CsTaCl6 (C2/m)

This crystal was built from CsVCl6 (C2/m) by replacing V by Ta.

Structure relaxed by HSE06 in the program VASP. Relaxed separately: r2SCAN (VASP) and the machine-learned potential PET-OMat-S.

Computing times, on virtual CPUs of a shared AMD EPYC server
Method | k-points | One run
HSE06 (VASP) | 3×3×2 | 3.4 min on 6 CPUs
r2SCAN (VASP) | 5×5×4 | 4.8 min on 1 CPU
r2SCAN+rVV10 (VASP) | 5×5×4 | 6.3 min on 1 CPU
mBEEF (VASP) | 5×5×4 | 2.6 min on 2 CPUs
DD-RSH-CAM (VASP) | 3×3×2 | 3.9 min on 6 CPUs
PET-OMat-S | n/a | under 1 s on 1 CPU
One run is the wall time to compute the 8-atom cell from scratch, at fixed geometry with those k-points, plus any analysis of its bands, orbitals and charges, which differs between methods. One run of DD-RSH-CAM (VASP) leaves out the run for its permittivity. Semilocal runs correct the energies, forces and stresses of HSE06 (VASP) for a coarse k-mesh, and a single run's time leaves them out.

The HSE06 k-mesh is coarse, which can put its gap about 0.05 eV off.

The crystal is monoclinic (C2/m). Its primitive cell in JSON:
{"lattice_angstrom": [[5.3612, -3.8794, -0.0223], [5.3612, 3.8794, -0.0223], [-4.666, 0.0, 6.9356]], "species": ["Cl", "Cl", "Cl", "Cl", "Cl", "Cl", "Ta", "Cs"], "fractional": [[0.2945, 0.2945, 0.5269], [0.7055, 0.7055, 0.4731], [0.8335, 0.4042, 0.7408], [0.1665, 0.5958, 0.2592], [0.5958, 0.1665, 0.2592], [0.4042, 0.8335, 0.7408], [0.5, 0.5, 0.5], [0.0, 0.0, 0.0]]}

Ta has 6 Cl at 2.34 to 2.36 Å.

At 0 K, PBEsol in the program VASP finds almost no stiffness against one strain.

Property | Method and value
Band gap (eV) | HSE06 gives 4.10, r2SCAN gives 3.12
Formation energy (eV/atom) | HSE06 gives −1.671, r2SCAN gives −1.817, PET-OMat-S gives −1.792
Volume per atom (Å³) | HSE06 gives 35.96, r2SCAN gives 33.22, PET-OMat-S gives 36.90
Highest TO phonon at Γ (cm⁻¹) | PET-OMat-S gives 363

In HSE06 the gap is nearly direct; the valence edge is mainly Cl p. The hybrid DD-RSH-CAM in the program VASP disagrees on the band gap, giving 6.03 eV. Local-orbital vdW-DF-C09 in the program SIESTA disagrees on the volume per atom, giving 28.39 Å³.